BiSb3Se6 (Cm)

This crystal was built from BiSb3Te6 (Cm; itself made from Sb2Te3 by substitution) by replacing Te by Se.

Method
The geometry is from PBE+D3(BJ) (VASP, 450 eV cutoff) under symmetry constraints. Single-point runs followed with r2SCAN+rVV10 (VASP). Values from the machine-learned potential MACE-MPA-0+D3(BJ) follow a separate relaxation.

Computing times, on virtual CPUs of a shared server
Method | k-points | One run
PBE+D3(BJ) (VASP) | 6×4×6 | 2.6 min on 2 CPUs
r2SCAN+rVV10 (VASP) | 6×4×6 | 6.8 min on 2 CPUs
MACE-MPA-0+D3(BJ) | n/a | under 1 s on 1 CPU
One run is the wall time to compute the 10-atom cell from scratch, at fixed geometry with those k-points, plus any analysis of its bands, orbitals and charges, which differs between methods.

Spin-orbit coupling is left out of the properties listed below, though the crystal holds Bi.

Properties
Property | Method and value
Band gap (eV) | r2SCAN+rVV10 gives 0.02
Formation energy (eV/atom) | PBE+D3(BJ) gives −0.304, MACE-MPA-0+D3(BJ) gives −0.341
Volume per atom (Å³) | PBE+D3(BJ) gives 26.76, MACE-MPA-0+D3(BJ) gives 26.74
Bulk modulus (GPa) | MACE-MPA-0+D3(BJ) gives 36

Stability
At 0 K, MACE-MPA-0+D3(BJ) finds no imaginary vibration in a supercell of 80 atoms.

Structure
The crystal is monoclinic (Cm). Its primitive cell in POSCAR format:
BiSb3Se6
1.0
-4.0518 0 0
0 -7.0299 -0.0009
2.0259 1.1654 9.3942
Sb Se Bi
3 6 1
Direct
0.5984 0.1999 0.1967
0.3993 0.8019 0.7985
0.1016 0.6997 0.2032
0.1824 0.3934 0.3648
0.3153 0.095 0.6305
0.0011 0.9983 0.0022
0.6821 0.8946 0.3642
0.8164 0.6152 0.6327
0.5023 0.5024 0.0046
0.9012 0.2996 0.8025

Bi has 6 Se at 2.87 to 3.02 Å; Sb has 6 Se at 2.75 to 3.04 Å.